BaCaSn2O6 (Imm2)

This crystal was derived from BaCaTi2O6 (Imm2; itself made from BaTiO3 by substitution) by replacing Ti by Sn.

We optimised the atoms and lattice with plane-wave PBEsol in VASP, keeping the symmetry. For comparison we relaxed it with the machine-learned potential MACE-MPA-0.

Computing times, on virtual CPUs of a shared server
Method | k-points | One run
PBEsol (VASP) | 7×7×7 | 2.9 min on 4 CPUs
MACE-MPA-0 | n/a | under 1 s on 1 CPU
One run is the wall time to compute the 10-atom cell from scratch, at fixed geometry with those k-points, plus any analysis of its bands, orbitals and charges, which differs between methods.

Property | PBEsol | MACE-MPA-0
Band gap (eV) | 1.69 | n/a
Formation energy (eV/atom) | −2.299 | −2.326
Volume per atom (Å³) | 13.43 | 13.87
Harmonic-mean electron mass (m_e) | 0.332 | n/a

In PBEsol the gap is indirect; the valence edge is mainly O p; the conduction edge is mainly Sn s, O p and O s.

At 0 K, MACE-MPA-0 finds it unstable, with imaginary vibration at the zone centre (down to 87i cm⁻¹).

The crystal is orthorhombic (Imm2). Its primitive cell in JSON:
{"lattice_angstrom": [[2.8919, -4.0371, 2.8761], [-2.8919, 4.0371, 2.8761], [-2.8919, -4.0371, -2.8761]], "species": ["O", "O", "O", "O", "O", "O", "Ca", "Sn", "Sn", "Ba"], "fractional": [[0.9774, 0.0042, 0.4367], [0.9774, 0.5406, 0.9731], [0.4006, 0.4006, 0.0], [0.5675, 0.0042, 0.0269], [0.5675, 0.5406, 0.5633], [0.0594, 0.5594, 0.5], [0.9795, 0.9795, 0.0], [0.2528, 0.5022, 0.7506], [0.7516, 0.5022, 0.2494], [0.5065, 0.0065, 0.5]]}

Ca has 5 O at 2.42 to 2.44 Å; Sn has 6 O at 2.05 to 2.10 Å.